Relaxed structures: Hf3TiC2N2

Films of Hf3TiC2N2 with (110) faces were cut to different thicknesses. Each has the bulk's composition, and bare surfaces. The in-plane lattice was held at the bulk's, and all atoms relaxed.

The (110) surface of Hf3TiC2N2 (P4mm), 4.5 Å film, relaxed in PBE:
16
Lattice="9.0559 0 0 0 4.5509 0 0 0 15.2746" pbc="T T F"
C 0.037 0 6.427
N 4.511 0 6.52
Hf 6.732 0 6.542
C 6.707 2.275 6.468
Hf 2.291 0 6.571
N 2.342 2.275 6.592
Hf 9.009 2.275 6.564
Ti 4.596 2.275 6.693
Ti 4.596 0 8.582
N 2.342 0 8.683
Hf 9.009 0 8.71
Hf 2.291 2.275 8.703
Hf 6.732 2.275 8.732
C 6.707 0 8.807
C 0.037 2.275 8.848
N 4.511 2.275 8.754

The (110) surface of Hf3TiC2N2 (P4mm), 6.8 Å film, relaxed in PBE:
24
Lattice="9.0559 0 0 0 4.5509 0 0 0 17.5492" pbc="T T F"
C 0.038 0 6.405
C 6.687 2.275 6.439
N 2.359 2.275 6.518
Hf 9.042 2.275 6.545
Hf 2.309 0 6.625
N 4.504 0 6.582
Hf 6.712 0 6.553
Ti 4.568 2.275 6.755
N 2.33 0 8.775
Ti 4.615 0 8.775
C 6.73 0 8.775
Hf 8.997 0 8.775
C 0.021 2.275 8.775
Hf 2.259 2.275 8.775
N 4.516 2.275 8.775
Hf 6.766 2.275 8.775
Ti 4.568 2.275 10.794
Hf 2.309 0 10.925
N 4.504 0 10.967
Hf 6.712 0 10.996
N 2.359 2.275 11.031
Hf 9.042 2.275 11.004
C 0.038 0 11.144
C 6.687 2.275 11.111

The (110) surface of Hf3TiC2N2 (P4mm), 9.1 Å film, relaxed in PBE:
32
Lattice="9.0559 0 0 0 4.5509 0 0 0 19.8238" pbc="T T F"
C 0.043 0 6.383
C 6.673 2.275 6.437
Hf 9.036 2.275 6.534
Hf 2.313 0 6.633
N 4.505 0 6.645
Hf 6.706 0 6.554
N 2.372 2.275 6.565
Ti 4.566 2.275 6.784
N 2.329 0 8.736
C 6.725 0 8.736
C 0.028 2.275 8.725
Hf 8.992 0 8.782
Hf 2.263 2.275 8.822
N 4.513 2.275 8.772
Hf 6.767 2.275 8.801
Ti 4.617 0 8.858
Hf 2.263 0 11.001
Hf 6.767 0 11.023
Ti 4.617 2.275 10.966
Hf 8.992 2.275 11.041
C 0.028 0 11.098
N 4.513 0 11.051
N 2.329 2.275 11.088
C 6.725 2.275 11.088
Ti 4.566 0 13.039
Hf 2.313 2.275 13.19
N 4.505 2.275 13.179
N 2.372 0 13.258
Hf 9.036 0 13.29
Hf 6.706 2.275 13.27
C 6.673 0 13.387
C 0.043 2.275 13.441

The (110) surface of Hf3TiC2N2 (P4mm), 11.4 Å film, relaxed in PBE:
40
Lattice="9.0559 0 0 0 4.5509 0 0 0 22.0984" pbc="T T F"
C 0.043 0 6.39
C 6.669 2.275 6.447
Hf 9.043 2.275 6.533
Hf 2.322 0 6.641
N 4.502 0 6.645
Hf 6.701 0 6.55
N 2.377 2.275 6.575
Ti 4.552 2.275 6.789
C 6.717 0 8.733
C 0.025 2.275 8.709
N 2.334 0 8.759
Ti 4.61 0 8.835
Hf 8.995 0 8.789
Hf 2.274 2.275 8.842
N 4.515 2.275 8.811
Hf 6.758 2.275 8.807
C 0.037 0 11.049
Hf 2.299 0 11.049
N 4.51 0 11.049
Hf 6.739 0 11.049
N 2.344 2.275 11.049
Ti 4.599 2.275 11.049
C 6.714 2.275 11.049
Hf 9.005 2.275 11.049
N 2.334 0 13.339
Ti 4.61 0 13.263
Hf 8.995 0 13.309
Hf 2.274 2.275 13.256
N 4.515 2.275 13.287
Hf 6.758 2.275 13.291
C 6.717 0 13.365
C 0.025 2.275 13.39
Ti 4.552 2.275 15.31
Hf 2.322 0 15.457
N 4.502 0 15.454
Hf 6.701 0 15.548
N 2.377 2.275 15.523
Hf 9.043 2.275 15.565
C 0.043 0 15.708
C 6.669 2.275 15.651
